Magnetic moments of Sc2Fe4O9 (P21/c)

The starting structure is that of Bi2Fe4O9 (Pbam), with Bi replaced by Sc.

VASP relaxed the atoms and the lattice in PBE+U, with PBE PAW potentials (O, Sc_sv, Fe_pv), a 520 eV cutoff, Gaussian smearing of 0.05 eV, U = 5.3 eV on Fe d and 4×3×4 k-points along the computed cell's own vectors. r2SCAN was run once at that geometry, with no U, from the same starting spins. The spins are collinear and spin–orbit coupling is left out, so no moment has an orbital part. An atom's moment is the part within a sphere round it, so the atoms' moments needn't add up to the cell's. In a test, such moments on V to Ni lay typically 0.2 to 0.4 μB from measured ordered moments. In a test, a search of spin orders like the one below ended with antiparallel spins for three in four known antiferromagnets, and with parallel ones for seven in eight ferromagnets.

Computing times, on virtual CPUs of a shared server
Method | k-points | Work | Runs | Total CPU time
PBE+U (VASP) | 4×3×4 | 1 cell of 30 atoms, relaxed | 6 | 10 h
r2SCAN (VASP) | 4×3×4 | 1 cell of 30 atoms, fixed geometry | 1 | 2.5 h
A total includes any relaxation, mostly from another method's geometry, and further runs for band edges, spin states, other properties or references, whose cells and meshes can differ.

The atoms moved far, or the cell changed much in shape, as it relaxed. So its bonds may not be those of the starting structure. The relaxed crystal lies within 0.1 Å of the higher symmetry Pbam. In a test of crystals so near a higher symmetry, about one in twenty had stopped over 1 meV per atom short of its minimum. The PBE+U formation energy is against the pure elements, each relaxed by the same method but with no U on Fe. It includes the fitted corrections of Wang et al. (2021) that the Materials Project uses: −0.687 eV for each O and −2.256 eV for each Fe. In a test on known compounds, such values lay typically 0.05 eV per atom from measured enthalpies, and over 0.18 in one case of ten. It doesn't show whether the crystal is stable against other compounds.

Net spin moment of the 30-atom cell: PBE+U gives 0.00 μB, r2SCAN gives 0.00 μB
Formation energy: PBE+U gives −2.310 eV/atom
Volume: PBE+U gives 12.00 Å³ per atom

In PBE+U the state given has antiparallel spins that cancel, and a gap at the computed k-points. Its spins started with sizes of 5 μB on Fe. The crystal was first relaxed from a start with parallel spins, and two other patterns of signs were then tried at that geometry. The lower lay 135 meV per atom of Fe below the first state, so it was relaxed in its turn and is the one given. The first had parallel spins, with a net moment of 40.00 μB for this cell. An order that wasn't tried may lie lower. The relaxation kept the symmetry of the atoms and their starting spins. Any distortions of under 0.02 Å were then averaged out. The crystal started in the space group Pbam and ended in P21/c. That change may belong to this one state at 0 K, and need not be seen in a sample.

The crystal is monoclinic (P21/c). Its 30-atom cell in POSCAR format:
Sc2Fe4O9
1.0
6.5631 0 0.0069
0 8.4521 0
0.0068 0 6.488
O Sc Fe
18 4 8
Direct
0.5 0.5 0.5
0 0 0.5
0.9141 0.2695 0.2057
0.0861 0.7286 0.2099
0.4139 0.2286 0.7901
0.5859 0.7695 0.7943
0.0859 0.7305 0.7943
0.9139 0.2714 0.7901
0.5861 0.7714 0.2099
0.4141 0.2305 0.2057
0.622 0.1175 0.4972
0.378 0.8825 0.5028
0.122 0.3825 0.4972
0.878 0.6175 0.5028
0.7051 0.0299 0.9994
0.2949 0.9701 0.0006
0.2051 0.4701 0.9994
0.7949 0.5299 0.0006
0.6757 0.2879 0.9991
0.3243 0.7121 0.0009
0.1757 0.2121 0.9991
0.8243 0.7879 0.0009
0.0008 0.4989 0.2452
0.4992 0.9989 0.7548
0.9992 0.5011 0.7548
0.5008 0.0011 0.2452
0.903 0.1975 0.4992
0.097 0.8025 0.5008
0.403 0.3025 0.4992
0.597 0.6975 0.5008

Spin moments in μB, in the same order of atoms:
PBE+U: 0.00 0.00 0.16 0.02 0.02 0.16 −0.16 −0.02 −0.02 −0.16 0.02 −0.02 −0.02 0.02 0.00 0.00 0.00 0.00 0.01 −0.01 −0.01 0.01 4.25 4.25 −4.25 −4.25 4.16 −4.16 −4.16 4.16
r2SCAN: 0.00 0.00 0.20 0.02 0.02 0.20 −0.20 −0.02 −0.02 −0.20 0.02 −0.02 −0.02 0.02 −0.01 0.01 0.01 −0.01 0.01 −0.01 −0.01 0.01 4.05 4.05 −4.05 −4.05 3.92 −3.92 −3.92 3.92